Crystal record: In4Al4P4Sb3As (Cm)

This crystal was derived from InAlPAs (Pm; itself made from InAs by substitution) by replacing 75% of the As by Sb in an ordered pattern.

How was it computed?
PBEsol: plane-wave DFT (VASP), gave the structure
SevenNet-l3i5: machine-learned potential, relaxed for itself

Computing times, on virtual CPUs of a shared server
Method | k-points | One run
PBEsol (VASP) | 4×4×4 | 4.5 min on 2 CPUs
B3LYP (VASP) | 2×2×2 | 6.5 min on 4 CPUs
SevenNet-l3i5 | n/a | under 1 s on 1 CPU
One run is the wall time to compute the 16-atom cell from scratch, at fixed geometry with those k-points, plus any analysis of its bands, orbitals and charges, which differs between methods.

The formation energy's elemental references include orthorhombic P.

Where are the atoms?
The crystal is monoclinic, Cm (No. 8), with a = 14.558 Å, b = 8.405 Å, c = 8.428 Å, β = 125.1°. Its sites are Al 4b (0.3826, 0.249, 0.899), 2a (0.1174, 0, 0.346), 2a (0.6121, 0, 0.354); P 2a (0.9943, 0, 0.001), 2a (0.4953, 0, 0.004), 4b (0.2553, 0.250, 0.995); Sb 4b (0.2458, 0.251, 0.509), 2a (0.0052, 0, 0.496); As 2a (0.5063, 0, 0.498); In 2a (0.1318, 0, 0.893), 2a (0.6287, 0, 0.883), 4b (0.3708, 0.240, 0.360).

What does the calculation predict?
Property | PBEsol | SevenNet-l3i5
Formation energy (eV/atom) | −0.193 | −0.266
Volume per atom (Å³) | 26.37 | 27.30
Bulk modulus (GPa) | n/a | 54

It has no band gap in PBEsol.

What is known of its stability?
At 0 K, SevenNet-l3i5 finds no imaginary vibration at the zone centre.